Relaxed structures: NiTiO3

In NiTiO3, every Ti atom was replaced by V, Ge or Zr. Each began in the structure of NiTiO3, and the atoms and the lattice relaxed within its symmetry.

NiGeO3 (R-3), spin-polarized, relaxed in PBEsol (Quantum ESPRESSO):
{"group": "R-3", "cell": {"a": 4.931, "c": 13.641}, "sites": [["Ge", "6c", 0, 0, 0.1521], ["Ni", "6c", 0, 0, 0.3537], ["O", "18f", 0.0169, 0.3127, 0.7552]]}

NiGeO3 (R-3), held on the lattice of NiTiO3, spin-polarized, relaxed in HSE06 (VASP):
{"group": "R-3", "cell": {"a": 5.025, "c": 13.8}, "sites": [["Ge", "6c", 0, 0, 0.3467], ["Ni", "6c", 0, 0, 0.1439], ["O", "18f", 0.0184, 0.6429, 0.9236]]}

NiGeO3 (R-3), held on the lattice of NiTiO3, spin-polarized, relaxed in PBEsol (Quantum ESPRESSO):
{"group": "R-3", "cell": {"a": 4.997, "c": 13.582}, "sites": [["Ge", "6c", 0, 0, 0.1519], ["Ni", "6c", 0, 0, 0.3546], ["O", "18f", 0.0179, 0.3125, 0.7552]]}

NiGeO3 (R-3), held on the lattice of NiTiO3, spin-polarized, relaxed in r2SCAN (VASP):
{"group": "R-3", "cell": {"a": 5.028, "c": 13.736}, "sites": [["Ge", "6c", 0, 0, 0.153], ["Ni", "6c", 0, 0, 0.3559], ["O", "18f", 0.0193, 0.6449, 0.4229]]}
